Relaxed structures: ScCu3In2O6

A uniaxial stress strained ScCu3In2O6 along [010]. Positive strain is tensile. Indices refer to the conventional cell of the ordered crystal (C2/m). On the hexagonal axes of the simpler crystal in which Sc and In aren't told apart, [010] is of the type <11-20>. The atoms and the rest of the lattice relaxed, so that the only stress is the imposed one.

ScCu3In2O6 (C2/m), relaxed in PBEsol (VASP):
{"group": "C2/m", "cell": {"a": 11.633, "b": 3.274, "c": 9.497, "beta": 117.61}, "sites": [["Cu", "2c", 0, 0, 0.5], ["Cu", "4i", 0.1697, 0.5, 0.8432], ["In", "4i", 0.1666, 0.5, 0.3306], ["O", "4i", 0.0271, 0.5, 0.8755], ["O", "4i", 0.1404, 0, 0.4639], ["O", "4i", 0.1901, 0, 0.1948], ["Sc", "2a", 0, 0, 0]]}

ScCu3In2O6 (C2/m), +0.5% uniaxial strain along [010], relaxed in PBEsol (VASP):
{"group": "C2/m", "cell": {"a": 11.62, "b": 3.29, "c": 9.484, "beta": 117.61}, "sites": [["Cu", "2c", 0, 0, 0.5], ["Cu", "4i", 0.1697, 0.5, 0.8431], ["In", "4i", 0.1666, 0.5, 0.3306], ["O", "4i", 0.0271, 0.5, 0.8757], ["O", "4i", 0.1404, 0, 0.4636], ["O", "4i", 0.1901, 0, 0.1951], ["Sc", "2a", 0, 0, 0]]}

ScCu3In2O6 (C2/m), +1% uniaxial strain along [010], relaxed in PBEsol (VASP):
{"group": "C2/m", "cell": {"a": 11.607, "b": 3.307, "c": 9.471, "beta": 117.62}, "sites": [["Cu", "2c", 0, 0, 0.5], ["Cu", "4i", 0.1696, 0.5, 0.8431], ["In", "4i", 0.1666, 0.5, 0.3307], ["O", "4i", 0.0271, 0.5, 0.8759], ["O", "4i", 0.1404, 0, 0.4633], ["O", "4i", 0.1901, 0, 0.1954], ["Sc", "2a", 0, 0, 0]]}

ScCu3In2O6 (C2/m), +1.5% uniaxial strain along [010], relaxed in PBEsol (VASP):
{"group": "C2/m", "cell": {"a": 11.595, "b": 3.323, "c": 9.458, "beta": 117.63}, "sites": [["Cu", "2c", 0, 0, 0.5], ["Cu", "4i", 0.1696, 0.5, 0.8429], ["In", "4i", 0.1666, 0.5, 0.3307], ["O", "4i", 0.027, 0.5, 0.8761], ["O", "4i", 0.1405, 0, 0.4631], ["O", "4i", 0.19, 0, 0.1956], ["Sc", "2a", 0, 0, 0]]}

ScCu3In2O6 (C2/m), +1.5% uniaxial strain along [010], other dimensions held, relaxed in PBEsol (VASP):
{"group": "C2/m", "cell": {"a": 11.633, "b": 3.323, "c": 9.495, "beta": 117.6}, "sites": [["Cu", "2c", 0, 0, 0.5], ["Cu", "4i", 0.1695, 0.5, 0.8427], ["In", "4i", 0.1666, 0.5, 0.3307], ["O", "4i", 0.027, 0.5, 0.876], ["O", "4i", 0.1405, 0, 0.4633], ["O", "4i", 0.19, 0, 0.1954], ["Sc", "2a", 0, 0, 0]]}
